Relaxed structures: Cd2Zn3SSe4

Biaxial strain was applied to Cd2Zn3SSe4 in the (11-20) plane. Positive strain is tensile. Indices refer to the conventional cell of the ordered crystal (R3m). The atoms and the rest of the lattice relaxed, so that the only stress is the imposed one.

Cd2Zn3SSe4 (R3m), relaxed in r2SCAN+rVV10:
{"group": "R3m", "cell": {"a": 4.071, "c": 50.289}, "sites": [["Cd", "3a", 0, 0, 0.402], ["Cd", "3a", 0, 0, 0.5975], ["S", "3a", 0, 0, 0.2462], ["Se", "3a", 0, 0, 0.047], ["Se", "3a", 0, 0, 0.4542], ["Se", "3a", 0, 0, 0.6499], ["Se", "3a", 0, 0, 0.8515], ["Zn", "3a", 0, 0, 0.2002], ["Zn", "3a", 0, 0, 0.803], ["Zn", "3a", 0, 0, 0.9986]]}

Cd2Zn3SSe4 (R3m), -1.5% biaxial strain in the (11-20) plane, relaxed in HSE06:
{"group": "Cm", "cell": {"a": 7.017, "b": 4.167, "c": 16.791, "beta": 98.01}, "sites": [["Cd", "2a", 0.0945, 0.5, 0.7954], ["Cd", "2a", 0.3983, 0, 0.2082], ["S", "2a", 0.2533, 0.5, 0.2597], ["Se", "2a", 0.0497, 0.5, 0.6377], ["Se", "2a", 0.1504, 0, 0.4449], ["Se", "2a", 0.3521, 0, 0.0499], ["Se", "2a", 0.4535, 0.5, 0.8579], ["Zn", "2a", 0.0008, 0, 0.0047], ["Zn", "2a", 0.1983, 0, 0.5921], ["Zn", "2a", 0.299, 0.5, 0.3996]]}

Cd2Zn3SSe4 (R3m), -1.5% biaxial strain in the (11-20) plane, relaxed in PBEsol:
{"group": "Cm", "cell": {"a": 6.934, "b": 4.121, "c": 16.615, "beta": 98.0}, "sites": [["Cd", "2a", 0.0941, 0.5, 0.7948], ["Cd", "2a", 0.3977, 0, 0.2082], ["S", "2a", 0.2532, 0.5, 0.2601], ["Se", "2a", 0.05, 0.5, 0.6371], ["Se", "2a", 0.1504, 0, 0.4448], ["Se", "2a", 0.3525, 0, 0.0497], ["Se", "2a", 0.4537, 0.5, 0.8584], ["Zn", "2a", 0.0011, 0, 0.005], ["Zn", "2a", 0.1985, 0, 0.592], ["Zn", "2a", 0.2988, 0.5, 0.3998]]}

Cd2Zn3SSe4 (R3m), -1.5% biaxial strain in the (11-20) plane, relaxed in r2SCAN:
{"group": "Cm", "cell": {"a": 6.981, "b": 4.148, "c": 16.743, "beta": 97.99}, "sites": [["Cd", "2a", 0.0937, 0.5, 0.7948], ["Cd", "2a", 0.3975, 0, 0.2081], ["S", "2a", 0.2532, 0.5, 0.2606], ["Se", "2a", 0.0502, 0.5, 0.637], ["Se", "2a", 0.1506, 0, 0.445], ["Se", "2a", 0.3525, 0, 0.0496], ["Se", "2a", 0.4533, 0.5, 0.8586], ["Zn", "2a", 0.0012, 0, 0.0048], ["Zn", "2a", 0.1988, 0, 0.5917], ["Zn", "2a", 0.2991, 0.5, 0.3999]]}

Cd2Zn3SSe4 (R3m), -1.5% biaxial strain in the (11-20) plane, relaxed in r2SCAN+rVV10:
{"group": "Cm", "cell": {"a": 6.946, "b": 4.13, "c": 16.673, "beta": 97.98}, "sites": [["Cd", "2a", 0.093, 0.5, 0.7945], ["Cd", "2a", 0.3969, 0, 0.208], ["S", "2a", 0.253, 0.5, 0.2607], ["Se", "2a", 0.0508, 0.5, 0.6368], ["Se", "2a", 0.1507, 0, 0.4449], ["Se", "2a", 0.3529, 0, 0.0496], ["Se", "2a", 0.4531, 0.5, 0.8587], ["Zn", "2a", 0.0014, 0, 0.0049], ["Zn", "2a", 0.1992, 0, 0.5917], ["Zn", "2a", 0.299, 0.5, 0.4001]]}

Cd2Zn3SSe4 (R3m), -1.5% biaxial strain in the (11-20) plane, relaxed in HISS:
{"group": "Cm", "cell": {"a": 6.971, "b": 4.14, "c": 16.693, "beta": 98.0}, "sites": [["Cd", "2a", 0.0945, 0.5, 0.7953], ["Cd", "2a", 0.3982, 0, 0.2082], ["S", "2a", 0.2533, 0.5, 0.2598], ["Se", "2a", 0.0497, 0.5, 0.6376], ["Se", "2a", 0.1505, 0, 0.445], ["Se", "2a", 0.3522, 0, 0.0498], ["Se", "2a", 0.4535, 0.5, 0.858], ["Zn", "2a", 0.0008, 0, 0.0046], ["Zn", "2a", 0.1983, 0, 0.592], ["Zn", "2a", 0.2991, 0.5, 0.3996]]}

Cd2Zn3SSe4 (R3m), -3% biaxial strain in the (11-20) plane, relaxed in HSE06:
{"group": "Cm", "cell": {"a": 6.91, "b": 4.227, "c": 16.536, "beta": 98.01}, "sites": [["Cd", "2a", 0.0894, 0.5, 0.7959], ["Cd", "2a", 0.393, 0, 0.2088], ["S", "2a", 0.2526, 0.5, 0.259], ["Se", "2a", 0.0548, 0.5, 0.637], ["Se", "2a", 0.1529, 0, 0.4443], ["Se", "2a", 0.3547, 0, 0.0493], ["Se", "2a", 0.4535, 0.5, 0.8574], ["Zn", "2a", 0.0003, 0, 0.0054], ["Zn", "2a", 0.2004, 0, 0.5927], ["Zn", "2a", 0.2984, 0.5, 0.4001]]}

Cd2Zn3SSe4 (R3m), -3% biaxial strain in the (11-20) plane, relaxed in PBEsol:
{"group": "Cm", "cell": {"a": 6.829, "b": 4.184, "c": 16.362, "beta": 98.0}, "sites": [["Cd", "2a", 0.0876, 0.5, 0.7953], ["Cd", "2a", 0.3916, 0, 0.2089], ["S", "2a", 0.2521, 0.5, 0.2594], ["Se", "2a", 0.0566, 0.5, 0.6364], ["Se", "2a", 0.1533, 0, 0.4441], ["Se", "2a", 0.3555, 0, 0.0491], ["Se", "2a", 0.4527, 0.5, 0.8579], ["Zn", "2a", 0.0006, 0, 0.0059], ["Zn", "2a", 0.2017, 0, 0.5927], ["Zn", "2a", 0.2983, 0.5, 0.4004]]}

Cd2Zn3SSe4 (R3m), -3% biaxial strain in the (11-20) plane, relaxed in r2SCAN:
{"group": "Cm", "cell": {"a": 6.875, "b": 4.21, "c": 16.488, "beta": 97.99}, "sites": [["Cd", "2a", 0.0872, 0.5, 0.7953], ["Cd", "2a", 0.391, 0, 0.2088], ["S", "2a", 0.2518, 0.5, 0.2598], ["Se", "2a", 0.0565, 0.5, 0.6363], ["Se", "2a", 0.1532, 0, 0.4443], ["Se", "2a", 0.3559, 0, 0.0491], ["Se", "2a", 0.4525, 0.5, 0.858], ["Zn", "2a", 0.0014, 0, 0.0056], ["Zn", "2a", 0.2019, 0, 0.5924], ["Zn", "2a", 0.2985, 0.5, 0.4005]]}

Cd2Zn3SSe4 (R3m), -3% biaxial strain in the (11-20) plane, relaxed in r2SCAN+rVV10:
{"group": "Cm", "cell": {"a": 6.84, "b": 4.194, "c": 16.419, "beta": 97.98}, "sites": [["Cd", "2a", 0.0858, 0.5, 0.795], ["Cd", "2a", 0.3896, 0, 0.2087], ["S", "2a", 0.2511, 0.5, 0.2599], ["Se", "2a", 0.058, 0.5, 0.6362], ["Se", "2a", 0.1534, 0, 0.4442], ["Se", "2a", 0.357, 0, 0.049], ["Se", "2a", 0.4517, 0.5, 0.8581], ["Zn", "2a", 0.002, 0, 0.0058], ["Zn", "2a", 0.2029, 0, 0.5924], ["Zn", "2a", 0.2983, 0.5, 0.4007]]}

Cd2Zn3SSe4 (R3m), -3% biaxial strain in the (11-20) plane, relaxed in HISS:
{"group": "Cm", "cell": {"a": 6.865, "b": 4.199, "c": 16.439, "beta": 98.0}, "sites": [["Cd", "2a", 0.0893, 0.5, 0.7959], ["Cd", "2a", 0.3927, 0, 0.2088], ["S", "2a", 0.2526, 0.5, 0.2591], ["Se", "2a", 0.0549, 0.5, 0.637], ["Se", "2a", 0.1529, 0, 0.4443], ["Se", "2a", 0.3549, 0, 0.0493], ["Se", "2a", 0.4535, 0.5, 0.8575], ["Zn", "2a", 0.0004, 0, 0.0054], ["Zn", "2a", 0.2004, 0, 0.5927], ["Zn", "2a", 0.2983, 0.5, 0.4002]]}

Cd2Zn3SSe4 (R3m), -4.5% biaxial strain in the (11-20) plane, relaxed in HSE06:
{"group": "Cm", "cell": {"a": 6.803, "b": 4.29, "c": 16.28, "beta": 98.01}, "sites": [["Cd", "2a", 0.0824, 0.5, 0.7965], ["Cd", "2a", 0.3861, 0, 0.2096], ["S", "2a", 0.2512, 0.5, 0.2581], ["Se", "2a", 0.0619, 0.5, 0.6364], ["Se", "2a", 0.1557, 0, 0.4435], ["Se", "2a", 0.3584, 0, 0.0487], ["Se", "2a", 0.4524, 0.5, 0.8568], ["Zn", "2a", 0.0004, 0, 0.0062], ["Zn", "2a", 0.2039, 0, 0.5934], ["Zn", "2a", 0.2976, 0.5, 0.4007]]}

Cd2Zn3SSe4 (R3m), -4.5% biaxial strain in the (11-20) plane, relaxed in PBEsol:
{"group": "Cm", "cell": {"a": 6.723, "b": 4.249, "c": 16.109, "beta": 98.0}, "sites": [["Cd", "2a", 0.0787, 0.5, 0.7958], ["Cd", "2a", 0.3835, 0, 0.2096], ["S", "2a", 0.2499, 0.5, 0.2585], ["Se", "2a", 0.0653, 0.5, 0.6358], ["Se", "2a", 0.1563, 0, 0.4433], ["Se", "2a", 0.3604, 0, 0.0485], ["Se", "2a", 0.4502, 0.5, 0.8573], ["Zn", "2a", 0.0018, 0, 0.0067], ["Zn", "2a", 0.2066, 0, 0.5934], ["Zn", "2a", 0.2975, 0.5, 0.4011]]}

Cd2Zn3SSe4 (R3m), -4.5% biaxial strain in the (11-20) plane, relaxed in r2SCAN:
{"group": "Cm", "cell": {"a": 6.769, "b": 4.277, "c": 16.233, "beta": 97.99}, "sites": [["Cd", "2a", 0.0784, 0.5, 0.7958], ["Cd", "2a", 0.3827, 0, 0.2095], ["S", "2a", 0.2494, 0.5, 0.2589], ["Se", "2a", 0.0652, 0.5, 0.6358], ["Se", "2a", 0.1563, 0, 0.4435], ["Se", "2a", 0.3607, 0, 0.0485], ["Se", "2a", 0.4501, 0.5, 0.8574], ["Zn", "2a", 0.0025, 0, 0.0064], ["Zn", "2a", 0.2068, 0, 0.5931], ["Zn", "2a", 0.2979, 0.5, 0.4011]]}

Cd2Zn3SSe4 (R3m), -4.5% biaxial strain in the (11-20) plane, relaxed in r2SCAN+rVV10:
{"group": "Cm", "cell": {"a": 6.734, "b": 4.262, "c": 16.166, "beta": 97.98}, "sites": [["Cd", "2a", 0.075, 0.5, 0.7956], ["Cd", "2a", 0.3804, 0, 0.2094], ["S", "2a", 0.2481, 0.5, 0.2589], ["Se", "2a", 0.0682, 0.5, 0.6357], ["Se", "2a", 0.157, 0, 0.4434], ["Se", "2a", 0.3626, 0, 0.0484], ["Se", "2a", 0.4478, 0.5, 0.8574], ["Zn", "2a", 0.0038, 0, 0.0066], ["Zn", "2a", 0.2091, 0, 0.5932], ["Zn", "2a", 0.2978, 0.5, 0.4013]]}

Cd2Zn3SSe4 (R3m), -4.5% biaxial strain in the (11-20) plane, relaxed in HISS:
{"group": "Cm", "cell": {"a": 6.759, "b": 4.263, "c": 16.185, "beta": 98.0}, "sites": [["Cd", "2a", 0.0824, 0.5, 0.7965], ["Cd", "2a", 0.3859, 0, 0.2096], ["S", "2a", 0.2512, 0.5, 0.2582], ["Se", "2a", 0.0618, 0.5, 0.6363], ["Se", "2a", 0.1557, 0, 0.4435], ["Se", "2a", 0.3585, 0, 0.0487], ["Se", "2a", 0.4527, 0.5, 0.8568], ["Zn", "2a", 0.0004, 0, 0.0062], ["Zn", "2a", 0.2037, 0, 0.5934], ["Zn", "2a", 0.2976, 0.5, 0.4008]]}

Cd2Zn3SSe4 (R3m), -4.5% biaxial strain in the (11-20) plane, other dimensions held, relaxed in HSE06:
{"group": "Cm", "cell": {"a": 6.803, "b": 4.113, "c": 16.28, "beta": 98.01}, "sites": [["Cd", "2a", 0.0868, 0.5, 0.7948], ["Cd", "2a", 0.3928, 0, 0.2084], ["S", "2a", 0.2517, 0.5, 0.2593], ["Se", "2a", 0.0574, 0.5, 0.6365], ["Se", "2a", 0.1529, 0, 0.4443], ["Se", "2a", 0.3548, 0, 0.0493], ["Se", "2a", 0.4504, 0.5, 0.8581], ["Zn", "2a", 0.0009, 0, 0.0059], ["Zn", "2a", 0.2034, 0, 0.5927], ["Zn", "2a", 0.2988, 0.5, 0.4007]]}

Cd2Zn3SSe4 (R3m), -4.5% biaxial strain in the (11-20) plane, other dimensions held, relaxed in PBEsol:
{"group": "Cm", "cell": {"a": 6.723, "b": 4.065, "c": 16.109, "beta": 98.0}, "sites": [["Cd", "2a", 0.0814, 0.5, 0.794], ["Cd", "2a", 0.3913, 0, 0.2083], ["S", "2a", 0.2509, 0.5, 0.2599], ["Se", "2a", 0.0605, 0.5, 0.6359], ["Se", "2a", 0.1536, 0, 0.4442], ["Se", "2a", 0.3572, 0, 0.0491], ["Se", "2a", 0.4461, 0.5, 0.8587], ["Zn", "2a", 0.0033, 0, 0.0064], ["Zn", "2a", 0.2064, 0, 0.5927], ["Zn", "2a", 0.2993, 0.5, 0.401]]}

Cd2Zn3SSe4 (R3m), -4.5% biaxial strain in the (11-20) plane, other dimensions held, relaxed in r2SCAN:
{"group": "Cm", "cell": {"a": 6.769, "b": 4.092, "c": 16.233, "beta": 97.99}, "sites": [["Cd", "2a", 0.0828, 0.5, 0.794], ["Cd", "2a", 0.3905, 0, 0.2082], ["S", "2a", 0.2504, 0.5, 0.2603], ["Se", "2a", 0.0596, 0.5, 0.6359], ["Se", "2a", 0.1533, 0, 0.4444], ["Se", "2a", 0.3574, 0, 0.049], ["Se", "2a", 0.4476, 0.5, 0.8587], ["Zn", "2a", 0.0037, 0, 0.0061], ["Zn", "2a", 0.2056, 0, 0.5924], ["Zn", "2a", 0.2992, 0.5, 0.4011]]}

Cd2Zn3SSe4 (R3m), -4.5% biaxial strain in the (11-20) plane, other dimensions held, relaxed in r2SCAN+rVV10:
{"group": "Cm", "cell": {"a": 6.734, "b": 4.071, "c": 16.166, "beta": 97.98}, "sites": [["Cd", "2a", 0.0765, 0.5, 0.7936], ["Cd", "2a", 0.3883, 0, 0.208], ["S", "2a", 0.2488, 0.5, 0.2604], ["Se", "2a", 0.0635, 0.5, 0.6359], ["Se", "2a", 0.154, 0, 0.4444], ["Se", "2a", 0.3608, 0, 0.049], ["Se", "2a", 0.4422, 0.5, 0.8589], ["Zn", "2a", 0.0071, 0, 0.0062], ["Zn", "2a", 0.2092, 0, 0.5925], ["Zn", "2a", 0.2997, 0.5, 0.4012]]}

Cd2Zn3SSe4 (R3m), -4.5% biaxial strain in the (11-20) plane, other dimensions held, relaxed in HISS:
{"group": "Cm", "cell": {"a": 6.759, "b": 4.086, "c": 16.185, "beta": 98.0}, "sites": [["Cd", "2a", 0.0876, 0.5, 0.7947], ["Cd", "2a", 0.3925, 0, 0.2083], ["S", "2a", 0.2517, 0.5, 0.2595], ["Se", "2a", 0.0565, 0.5, 0.6365], ["Se", "2a", 0.1527, 0, 0.4443], ["Se", "2a", 0.3554, 0, 0.0492], ["Se", "2a", 0.4512, 0.5, 0.8582], ["Zn", "2a", 0.0015, 0, 0.0059], ["Zn", "2a", 0.2024, 0, 0.5927], ["Zn", "2a", 0.2986, 0.5, 0.4007]]}
